Monoclinic KTe3 from first principles

This crystal was built from KSe3 (C2) by replacing Se by Te.

GPAW relaxed the cell in PBEsol, with GPAW's PBE PAW data sets, plane waves to 500 eV, Gaussian smearing of 0.02 eV. A copy was also relaxed with r2SCAN (VASP).

Computing times, on virtual CPUs of a shared AMD EPYC server
Method | k-points | One run
PBEsol (GPAW) | 5×5×4 | 3.7 min on 2 CPUs
r2SCAN (VASP) | 5×5×4 | not given
HSE06 (VASP) | 3×3×3 | not given
One run is the wall time to compute the 8-atom cell from scratch, at fixed geometry with those k-points, plus any analysis of its bands, orbitals and charges, which differs between methods. Semilocal runs correct the energies, forces and stresses of HSE06 (VASP) for a coarse k-mesh, and a single run's time leaves them out.

An atom moved by 0.9 Å as the cell relaxed, so its bonds may not be those that it was built with. The cell's proportions changed by 39% as it relaxed. A machine-learned potential finds that this structure, once disturbed, distorts and gains at least 8 meV per atom.

data_KTe3
_symmetry_space_group_name_H-M 'C2/m'
_symmetry_Int_Tables_number 12
_cell_length_a 16.117
_cell_length_b 5.816
_cell_length_c 6.725
_cell_angle_alpha 90
_cell_angle_beta 94.37
_cell_angle_gamma 90
loop_
_atom_site_label
_atom_site_fract_x
_atom_site_fract_y
_atom_site_fract_z
K1 0.3785 0 0.2765
Te1 0.1694 0 0.3225
Te2 0.9196 0 0.065
Te3 0.7142 0 0.2697

Property | PBEsol | r2SCAN
Formation energy (eV/atom) | −0.370 | −0.486
Volume per atom (Å³) | 39.28 | 43.31

It has no band gap in PBEsol. mBEEF in the program VASP has no result, as it relaxes the crystal to another structure. The machine-learned potential MACE-MPA-0+D3(BJ) has no result, as it relaxes the crystal to another structure.